Crystal record: TaNbRu (I4mm)

TaNbRu was built from Ta2Ru (I4/mmm) by replacing 50% of the Ta by Nb in an ordered pattern.

Method
The geometry is from r2SCAN (our DFT code, 500 eV cutoff) under symmetry constraints. Values from the hybrid HSE06 (our DFT code) and PBEsol (our DFT code) follow a separate relaxation.

Computing times, on virtual CPUs of a shared Intel Xeon server
Method | k-points | One run
r2SCAN (our DFT code) | 12×12×12 | 83 s on 1 CPU
r2SCAN (VASP) | 12×12×12 | not given
PBEsol (our DFT code) | 12×12×12 | 64 s on 1 CPU
mBEEF (VASP) | 12×12×12 | not given
r2SCAN+SOC (our DFT code) | 12×12×12 | 3.2 min on 1 CPU
HISS (our DFT code) | 10×10×10 | 79 s on 4 CPUs
HSE06 (our DFT code) | 10×10×10 | 67 s on 4 CPUs
RPA@r2SCAN (VASP) | n/a | not given
PBEsol+DMFT (w2dynamics) | 18×18×18 | not given
One run is the wall time to compute the 3-atom cell from scratch, at fixed geometry with those k-points, plus any analysis of its bands, orbitals and charges, which differs between methods. The RPA's time for a cell covers about twenty starts of its program, on the primitive cell and several k-meshes, which count as one run. DMFT's k-points and times are for primitive cells, which can have fewer atoms, and one run covers its bands and all the iterations of its loop.

HSE06 tends to make a metal's bands too wide and its moments too large, so a GGA is often nearer to measurement. The density of states is a broadened average over interpolated bands, and can be 20% or more from the value at the Fermi level itself.

Structure
data_TaNbRu
_symmetry_space_group_name_H-M 'I4mm'
_symmetry_Int_Tables_number 107
_cell_length_a 3.19
_cell_length_b 3.19
_cell_length_c 9.735
_cell_angle_alpha 90
_cell_angle_beta 90
_cell_angle_gamma 90
loop_
_atom_site_label
_atom_site_fract_x
_atom_site_fract_y
_atom_site_fract_z
Ru1 0 0 0.0014
Nb1 0 0 0.3363
Ta1 0 0 0.6623

Stability
At 0 K, r2SCAN finds no imaginary vibration at the zone centre. The RPA's numerical error is about 5 meV per atom in a crystal with a clear gap and 15 in one without, or at times three times that, so it doesn't resolve smaller differences. In RPA@r2SCAN (VASP), at the r2SCAN geometry, this crystal's formation energy from the elements is −0.266 eV/atom.

Properties
Property | Method and value
Formation energy (eV/atom) | r2SCAN gives −0.281, HSE06 gives −0.379, PBEsol gives −0.224
Volume per atom (Å³) | r2SCAN gives 16.51, HSE06 gives 16.36, PBEsol gives 16.20
Bulk modulus (GPa) | HSE06 gives 249, PBEsol gives 243
Density of states at E_F (states/eV per atom) | r2SCAN gives 0.90, HSE06 gives 0.56, PBEsol gives 0.92
Shear modulus (GPa) | PBEsol gives 67
Highest phonon at Γ (cm⁻¹) | r2SCAN gives 247, PBEsol gives 238

It has no band gap in r2SCAN, and the states at the Fermi level are mainly Nb d, Ru d and Ta d. It has none in HISS or HSE06 either. The machine-learned potential PET-MAD-S 1.6 disagrees on the shear modulus, giving 89 GPa. Dynamical mean-field theory (PBEsol+DMFT in w2dynamics; U = 3 eV and J = 0.48 eV on Nb d; U = 4.7 eV and J = 0.62 eV on Ru d) describes the paramagnet at 600 K. Such results depend on U and J. The paramagnet is a Fermi liquid. It has a mass enhancement of 1.1 and no large unscreened d moment.